Monoclinic Cd2Sn2As2PSb from first principles

Cd2Sn2As2PSb was built from Cd2Sn2As3Sb (C2) by replacing 33.3% of the As by P in an ordered pattern.

How was it computed?
Structure relaxed by r2SCAN in our DFT code. Relaxed separately: the hybrid HSE06 (our DFT code) and PBEsol (our DFT code).

Computing times, on virtual CPUs of a shared AMD EPYC server
Method | k-points | One run
r2SCAN (our DFT code) | 5×5×5 | 2.4 min on 1 CPU
r2SCAN (VASP) | 5×5×5 | not given
PBEsol (our DFT code) | 5×5×5 | 79 s on 1 CPU
MS2 (GPAW) | 5×5×5 | not given
TASK (VASP) | 5×5×5 | not given
HSE12 (VASP) | 3×3×3 | not given
HSE06 (our DFT code) | 3×3×3 | 1.9 min on 1 CPU
One run is the wall time to compute the 8-atom cell from scratch, at fixed geometry with those k-points, plus any analysis of its bands, orbitals and charges, which differs between methods. Semilocal runs correct the energies, forces and stresses of HSE06 (our DFT code) for a coarse k-mesh, and a single run's time leaves them out.

Spin-orbit coupling is left out of the properties listed below, though the crystal holds Sb. The formation energy's elemental references include orthorhombic P. The HSE06 k-mesh is coarse, which can put its gap about 0.1 eV off.

What does the calculation predict?
Property | r2SCAN | HSE06 | PBEsol
Band gap (eV) | 0.05 | 0.35 | 0.00
Formation energy (eV/atom) | −0.155 | −0.156 | −0.056
Volume per atom (Å³) | 29.12 | 29.10 | 28.61
Bulk modulus (GPa) | n/a | n/a | 53
Harmonic-mean electron mass (m_e) | n/a | 0.030 | n/a

The r2SCAN gap is so narrow that the bands may be crossed or inverted.

What is known of its stability?
At 0 K, r2SCAN finds no imaginary vibration at the zone centre.

Where are the atoms?
The crystal is monoclinic (C2). Its primitive cell in JSON:
{"lattice_angstrom": [[6.7677, -3.0993, 0.004], [6.7677, 3.0993, 0.004], [-2.7707, 0.0, 5.5513]], "species": ["P", "As", "As", "Cd", "Cd", "Sn", "Sn", "Sb"], "fractional": [[0.7558, 0.2442, 0.5], [0.5185, 0.9821, 0.7463], [0.0179, 0.4815, 0.2537], [0.1211, 0.1325, 0.8538], [0.8675, 0.8789, 0.1462], [0.6551, 0.5991, 0.3898], [0.4009, 0.3449, 0.6102], [0.2616, 0.7384, 0.0]]}